Relaxed structures: GaAl6N7

The amount of C in GaAl6N7 was varied, by putting it in place of one N atom (site 1 of 4) in cells of 28 and 14 atoms. In each cell the atoms and the lattice relaxed.

GaAl6N7 (Imm2), relaxed in PBEsol (VASP):
{"group": "Imm2", "cell": {"a": 3.108, "b": 21.755, "c": 4.392}, "sites": [["Al", "4d", 0, 0.1437, 0.9998], ["Al", "4d", 0, 0.2856, 0.0003], ["Al", "4d", 0, 0.4276, 0.9998], ["Ga", "2a", 0, 0, 0.0002], ["N", "2b", 0, 0.5, 0.2363], ["N", "4d", 0, 0.0735, 0.2543], ["N", "4d", 0, 0.2146, 0.2512], ["N", "4d", 0, 0.3567, 0.2514]]}

GaAl6N7 (Imm2), relaxed in optPBE-vdW (VASP):
{"group": "Imm2", "cell": {"a": 3.131, "b": 21.925, "c": 4.426}, "sites": [["Al", "4d", 0, 0.1439, 0.9998], ["Al", "4d", 0, 0.2856, 0.0004], ["Al", "4d", 0, 0.4273, 0.9997], ["Ga", "2a", 0, 0, 0.0002], ["N", "2b", 0, 0.5, 0.233], ["N", "4d", 0, 0.0741, 0.2553], ["N", "4d", 0, 0.2147, 0.2514], ["N", "4d", 0, 0.3566, 0.2517]]}

C substituting for N (site 1 of 4) in GaAl6N7 (Imm2), 7.14% C, spin-polarized, relaxed in r2SCAN (VASP):
28
Lattice="-3.1029 0.0285 -4.4183 -3.1148 0.0168 4.4267 1.4718 10.8734 2.1946" pbc="T T T"
Al -1.552 1.582 -2.195
Al -1.695 7.828 -2.195
N -3.11 1.618 -1.122
N -3.095 4.648 -1.138
N -3.219 7.811 -1.107
Al -3.126 6.2 -0.077
Ga -0.018 0.018 0.013
Al -3.107 3.134 0.005
Al -3.218 9.337 0.007
Al -0.101 9.324 -0.016
N -4.646 3.123 1.116
N -1.554 3.124 1.099
C -4.688 6.23 1.102
N -1.595 6.224 1.076
N -1.651 9.293 1.067
N -4.676 0.036 1.181
N -1.573 0.011 1.185
Al -1.565 1.589 2.221
Al -1.551 4.674 2.195
Al -1.652 7.771 2.186
Ga -1.652 10.893 2.202
Al -4.623 4.647 2.254
N -3.114 1.632 3.311
N -3.08 4.68 3.343
N -3.217 7.824 3.265
Al -3.184 6.29 4.357
Al -3.097 3.146 4.451
N -1.672 9.313 5.498

C substituting for N (site 1 of 4) in GaAl6N7 (Imm2), 7.14% C, spin-polarized, relaxed in PBEsol (VASP):
28
Lattice="-3.1095 0.0088 -4.4145 -3.1132 -0.0032 4.4171 1.5449 10.9467 2.1924" pbc="T T T"
Al -1.555 1.566 -2.196
Al -1.571 7.881 -2.228
N -3.112 1.602 -1.117
N -3.117 4.671 -1.109
N -3.124 7.846 -1.124
Al -3.087 6.26 -0.067
Ga -0.002 0.028 0.008
Al -3.116 3.131 0.01
Al 0.006 3.138 0.012
Al -3.126 9.387 -0.007
Al -0.012 9.376 -0.008
N -4.666 3.083 1.106
N -1.556 3.134 1.099
C -4.666 6.238 1.121
N -1.56 6.251 1.092
N -1.568 9.344 1.072
N -1.558 0.01 1.169
Al -1.558 1.589 2.214
Al -4.666 4.628 2.209
Al -1.557 4.689 2.196
Al -1.568 7.812 2.189
Ga -1.57 10.948 2.198
N -3.112 1.615 3.298
N -3.102 4.674 3.312
N -3.123 7.835 3.287
N -3.125 10.941 3.362
Al -3.148 6.262 4.353
N -1.571 9.389 5.487

C substituting for N (site 1 of 4) in GaAl6N7 (Imm2), 7.14% C, spin-polarized, relaxed in optPBE-vdW (VASP):
28
Lattice="-3.133 0.0241 -4.4613 -3.1409 0.0164 4.467 1.4953 10.9807 2.221" pbc="T T T"
Al -1.689 7.894 -2.216
N -3.137 1.636 -1.135
N -3.129 4.695 -1.145
N -3.235 7.884 -1.117
Al -3.156 6.263 -0.07
Ga -0.014 0.019 0.015
Al -3.135 3.164 0.005
Al -3.233 9.422 0.01
Al -0.088 9.411 -0.008
N -4.691 3.149 1.121
N -1.568 3.155 1.109
C -4.734 6.293 1.114
N -1.607 6.282 1.092
N -1.654 9.377 1.081
N -4.714 0.032 1.197
N -1.583 0.012 1.202
Al -1.575 1.606 2.242
Al -1.568 4.718 2.218
Al -1.653 7.844 2.213
Ga -1.651 10.997 2.228
Al -4.706 1.613 2.251
Al -4.675 4.695 2.263
N -3.139 1.651 3.338
N -3.229 7.894 3.306
N -3.115 4.721 3.366
Al -3.203 6.339 4.402
Al -3.127 3.177 4.489
N -1.67 9.404 5.554

C substituting for N (site 1 of 4) in GaAl6N7 (Imm2), 14.3% C, spin-polarized, relaxed in r2SCAN (VASP):
14
Lattice="-3.0671 0 0 0 0.0004 -4.518 1.5335 -10.9283 -2.2578" pbc="T T T"
Ga -1.534 -10.908 -6.756
N 0 -10.921 -5.562
N 0 -7.849 -5.644
Al 0 -9.362 -4.498
Al 0 -6.326 -4.506
Al 0 -3.056 -4.504
N -1.534 -9.324 -3.393
N -1.534 -6.313 -3.397
N -1.534 -3.056 -3.399
Al -1.534 -4.685 -2.439
Al -1.534 -7.814 -2.24
Al -1.534 -1.559 -2.24
C 0 -4.691 -1.1
N 0 -1.56 -1.141

C substituting for N (site 1 of 4) in GaAl6N7 (Imm2), 14.3% C, spin-polarized, relaxed in PBEsol (VASP):
14
Lattice="-3.0748 0 0 0 0.001 -4.5042 1.5374 -10.9834 -2.2495" pbc="T T T"
Ga -1.537 -10.959 -6.737
N 0 -10.976 -5.553
N 0 -7.896 -5.625
Al 0 -9.413 -4.485
Al 0 -6.361 -4.5
Al 0 -3.066 -4.499
N -1.537 -9.376 -3.379
N -1.537 -6.346 -3.382
N -1.537 -3.07 -3.385
Al -1.537 -4.708 -2.425
Al -1.537 -7.859 -2.231
Al -1.537 -1.56 -2.233
C 0 -4.715 -1.082
N 0 -1.553 -1.134

C substituting for N (site 1 of 4) in GaAl6N7 (Imm2), 14.3% C, spin-polarized, relaxed in optPBE-vdW (VASP):
14
Lattice="-3.0998 0 0 0 0.0011 -4.5487 1.5499 -11.0419 -2.2717" pbc="T T T"
Ga -1.55 -11.021 -6.803
N 0 -7.93 -5.683
N 0 -11.034 -5.594
Al 0 -9.456 -4.528
Al 0 -6.386 -4.539
Al 0 -3.094 -4.538
N -1.55 -9.415 -3.418
N -1.55 -6.376 -3.418
N -1.55 -3.09 -3.422
Al -1.55 -4.734 -2.446
Al -1.55 -7.893 -2.254
Al -1.55 -1.577 -2.255
N 0 -1.58 -1.151
C 0 -4.741 -1.102
